Computed properties of Hf4Ta3MoGe4 (Pm)

Hf4Ta3MoGe4 was built from HfMoGe (Pnma) by replacing 75% of the Mo by Ta in an ordered pattern.

Method
We optimised the atoms and lattice with plane-wave r2SCAN in VASP, keeping the symmetry. For comparison we relaxed it with PBEsol (GPAW) and the machine-learned potential MACE-MPA-0.

Computing times, on virtual CPUs of a shared Intel Xeon server
Method | k-points | One run
r2SCAN (VASP) | 5×9×4 | not given
PBEsol (GPAW) | 5×9×4 | 1.8 min on 8 CPUs
MACE-MPA-0 | n/a | under 1 s on 1 CPU
One run is the wall time to compute the 12-atom cell from scratch, at fixed geometry with those k-points, plus any analysis of its bands, orbitals and charges, which differs between methods.

The density of states is a broadened average over interpolated bands, and can be 20% or more from the value at the Fermi level itself.

Properties
Property | Method and value
Formation energy (eV/atom) | r2SCAN gives −0.655, PBEsol gives −0.645, MACE-MPA-0 gives −0.582
Volume per atom (Å³) | r2SCAN gives 17.78, PBEsol gives 17.55, MACE-MPA-0 gives 17.78
Bulk modulus (GPa) | MACE-MPA-0 gives 181
Density of states within 0.4 eV of E_F (states/eV per atom) | r2SCAN gives 0.35, PBEsol gives 0.40

It has no band gap in r2SCAN, and the states at the Fermi level are mainly Hf d and Ta d.

Stability
At 0 K, MACE-MPA-0 finds no imaginary vibration in a supercell of 48 atoms. Its r2SCAN energy of mixing from HfMoGe and HfTaGe in the Pnma structure is −24 meV/atom.

Structure
Monoclinic, Pm (No. 6), with a = 6.995 Å, b = 3.597 Å, c = 8.478 Å, β = 90.0°
Ge 1a (0.752, 0, 0.356), 1b (0.249, 1/2, 0.645), 1b (0.749, 1/2, 0.857), 1a (0.251, 0, 0.140)
Ta 1a (0.626, 0, 0.057), 1b (0.868, 1/2, 0.559), 1a (0.134, 0, 0.441)
Mo 1b (0.367, 1/2, 0.942)
Hf 1a (0.546, 0, 0.666), 1b (0.455, 1/2, 0.335), 1b (0.955, 1/2, 0.166), 1a (0.050, 0, 0.837)